Relaxed structures: HgSbP

A uniaxial stress strained HgSbP along [010]. Positive strain is tensile. Indices refer to the conventional cell of the ordered crystal (Cm). On the hexagonal axes of the simpler crystal in which P and Sb aren't told apart, [010] is of the type <11-20>. The atoms and the rest of the lattice relaxed, so that the only stress is the imposed one.

HgSbP (started in Cm), relaxed in rVV10 (doubtful: it relaxed to a cell whose proportions differ from the given one's by over 8%):
{"group": "R3m", "cell": {"a": 3.789, "c": 21.179}, "sites": [["Hg", "3a", 0, 0, 0.9975], ["P", "3a", 0, 0, 0.2072], ["Sb", "3a", 0, 0, 0.4724]]}

HgSbP (Cm), -1.6% uniaxial strain along [010], relaxed in r2SCAN+D3(BJ):
{"group": "Cm", "cell": {"a": 6.41, "b": 3.634, "c": 7.538, "beta": 106.14}, "sites": [["Hg", "2a", 0.4991, 0.5, 0.0095], ["P", "2a", 0.2954, 0.5, 0.3803], ["Sb", "2a", 0.0284, 0.5, 0.5788]]}

HgSbP (Cm), -1.6% uniaxial strain along [010], relaxed in rVV10:
{"group": "Cm", "cell": {"a": 6.58, "b": 3.728, "c": 7.469, "beta": 106.64}, "sites": [["Hg", "2a", 0.4982, 0.5, 0.0074], ["P", "2a", 0.2954, 0.5, 0.3793], ["Sb", "2a", 0.0293, 0.5, 0.582]]}

HgSbP (Cm), -0.8% uniaxial strain along [010], relaxed in r2SCAN+D3(BJ):
{"group": "Cm", "cell": {"a": 6.403, "b": 3.664, "c": 7.499, "beta": 106.33}, "sites": [["Hg", "2a", 0.0011, 0, 0.0096], ["P", "2a", 0.2944, 0.5, 0.3799], ["Sb", "2a", 0.0274, 0.5, 0.5791]]}

HgSbP (Cm), -0.8% uniaxial strain along [010], relaxed in rVV10:
{"group": "Cm", "cell": {"a": 6.572, "b": 3.758, "c": 7.432, "beta": 106.88}, "sites": [["Hg", "2a", 0.0002, 0, 0.0075], ["P", "2a", 0.2943, 0.5, 0.3789], ["Sb", "2a", 0.0284, 0.5, 0.5823]]}

HgSbP (Cm), +0.8% uniaxial strain along [010], relaxed in r2SCAN+D3(BJ):
{"group": "Cm", "cell": {"a": 6.391, "b": 3.723, "c": 7.402, "beta": 106.84}, "sites": [["Hg", "2a", 0.0051, 0, 0.0099], ["P", "2a", 0.2922, 0.5, 0.3788], ["Sb", "2a", 0.0256, 0.5, 0.58]]}

HgSbP (Cm), +0.8% uniaxial strain along [010], relaxed in rVV10:
{"group": "Cm", "cell": {"a": 6.557, "b": 3.819, "c": 7.342, "beta": 107.45}, "sites": [["Hg", "2a", 0.0043, 0, 0.0077], ["P", "2a", 0.2919, 0.5, 0.3778], ["Sb", "2a", 0.0268, 0.5, 0.5832]]}

HgSbP (Cm), +1.6% uniaxial strain along [010], relaxed in r2SCAN+D3(BJ):
{"group": "Cm", "cell": {"a": 6.384, "b": 3.753, "c": 7.348, "beta": 107.15}, "sites": [["Hg", "2a", 0.0072, 0, 0.0101], ["P", "2a", 0.2909, 0.5, 0.3781], ["Sb", "2a", 0.0248, 0.5, 0.5805]]}

HgSbP (Cm), +1.6% uniaxial strain along [010], relaxed in rVV10:
{"group": "Cm", "cell": {"a": 6.548, "b": 3.849, "c": 7.299, "beta": 107.71}, "sites": [["Hg", "2a", 0.0064, 0, 0.008], ["P", "2a", 0.2907, 0.5, 0.3772], ["Sb", "2a", 0.0258, 0.5, 0.5835]]}

HgSbP (Cm), +1.6% uniaxial strain along [010], other dimensions held, relaxed in r2SCAN+D3(BJ):
{"group": "Cm", "cell": {"a": 6.396, "b": 3.753, "c": 7.457, "beta": 106.57}, "sites": [["Hg", "2a", 0.4936, 0.5, 0.9903], ["P", "2a", 0.2075, 0, 0.6198], ["Sb", "2a", 0.476, 0, 0.4211]]}

HgSbP (Cm), +1.6% uniaxial strain along [010], other dimensions held, relaxed in rVV10:
{"group": "Cm", "cell": {"a": 6.564, "b": 3.849, "c": 7.391, "beta": 107.17}, "sites": [["Hg", "2a", 0.4945, 0.5, 0.9922], ["P", "2a", 0.2077, 0, 0.6211], ["Sb", "2a", 0.4749, 0, 0.418]]}
